Crystal record: ZrTaS4 (P2/m)

The starting structure is that of ZrSe2 (P-3m1), with Se replaced by S and half of the Zr replaced by Ta in one ordered arrangement.

VASP relaxed the cell in PBE+D3(BJ), with PBE PAW potentials (S, Zr_sv, Ta_pv), a 450 eV cutoff, Gaussian smearing of 0.1 eV.

Computing times, on virtual CPUs of a shared server
Method | k-points | One run
PBE+D3(BJ) (VASP) | 7×12×7 | 4.5 min on 1 CPU
One run is the wall time to compute the 6-atom cell from scratch, at fixed geometry with those k-points, plus any analysis of its bands, orbitals and charges, which differs between methods.

The density of states is a broadened average over interpolated bands, and can be 20% or more from the value at the Fermi level itself. The formation energy's elemental references include the S8 molecule. The k-mesh alone can make changes of about 3% in the density of states, so its trend here is hardly resolved.

Method | Formation energy (eV/atom) | Volume per atom (Å³) | Density of states at E_F (states/eV per atom)
PBE+D3(BJ) | −1.383 | 19.93 | 0.34

It has no band gap in PBE+D3(BJ), and the states at the Fermi level are mainly Ta d, S p and Zr d.

The crystal is monoclinic (P2/m). Its primitive cell in fractional coordinates:
a, b, c = 5.744, 3.456, 6.023 Å; α, β, γ = 90°, 89.69°, 90°
S 0.7383 0 0.3435
S 0.2656 0.5 0.1772
S 0.7344 0.5 0.8228
S 0.2617 0 0.6565
Zr 0 0 0
Ta 0 0.5 0.5